Hf3Nb (Cmcm)

Hf3Nb was derived from Ta3Nb (Cmcm) by replacing Ta by Hf.

The geometry is from r2SCAN (VASP, 500 eV cutoff) under symmetry constraints. Values from PBEsol (VASP) and the machine-learned potential PET-OMat-S follow a separate relaxation.

Computing times, on virtual CPUs of a shared Intel Xeon server
Method | k-points | One run
r2SCAN (VASP) | 7×7×8 | not given
PBEsol (VASP) | 7×7×8 | not given
MS-B86bl (VASP) | 7×7×8 | not given
PET-OMat-S | n/a | under 1 s on 1 CPU
PBEsol+DMFT (w2dynamics) | 8×6×6 | 13 min on 8 CPUs
One run is the wall time to compute the 8-atom cell from scratch, at fixed geometry with those k-points, plus any analysis of its bands, orbitals and charges, which differs between methods. DMFT's k-points and times are for primitive cells, which can have fewer atoms, and one run covers its bands and all the iterations of its loop.

The density of states is a broadened average over interpolated bands, and can be 20% or more from the value at the Fermi level itself.

Method | Formation energy (eV/atom) | Volume per atom (Å³) | Bulk modulus (GPa) | Density of states at E_F (states/eV per atom)
r2SCAN | 0.054 | 21.12 | n/a | 0.92
PBEsol | 0.054 | 20.49 | n/a | 0.99
PET-OMat-S | 0.064 | 21.40 | 111 | n/a

It has no band gap in r2SCAN, and the states at the Fermi level are mainly Hf d, Nb d and Hf p. Dynamical mean-field theory (PBEsol+DMFT in w2dynamics; U = 3 eV and J = 0.48 eV on Nb d) describes the paramagnet at 600 K. Such results depend on U and J. The paramagnet is a Fermi liquid. It has a mass enhancement of 1.0 and no large unscreened d moment.

At 0 K, PET-OMat-S finds no imaginary vibration in a supercell of 64 atoms. In r2SCAN it is unstable against its elements.

The crystal is orthorhombic (Cmcm). Its primitive cell in JSON:
{"lattice_angstrom": [[0.0, 3.9386, -4.6065], [0.0, 3.9386, 4.6065], [4.6564, 0.0, 0.0]], "species": ["Nb", "Nb", "Hf", "Hf", "Hf", "Hf", "Hf", "Hf"], "fractional": [[0.3293, 0.6707, 0.75], [0.6707, 0.3293, 0.25], [0.8862, 0.1138, 0.75], [0.1138, 0.8862, 0.25], [0.83, 0.6017, 0.75], [0.17, 0.3983, 0.25], [0.6017, 0.83, 0.25], [0.3983, 0.17, 0.75]]}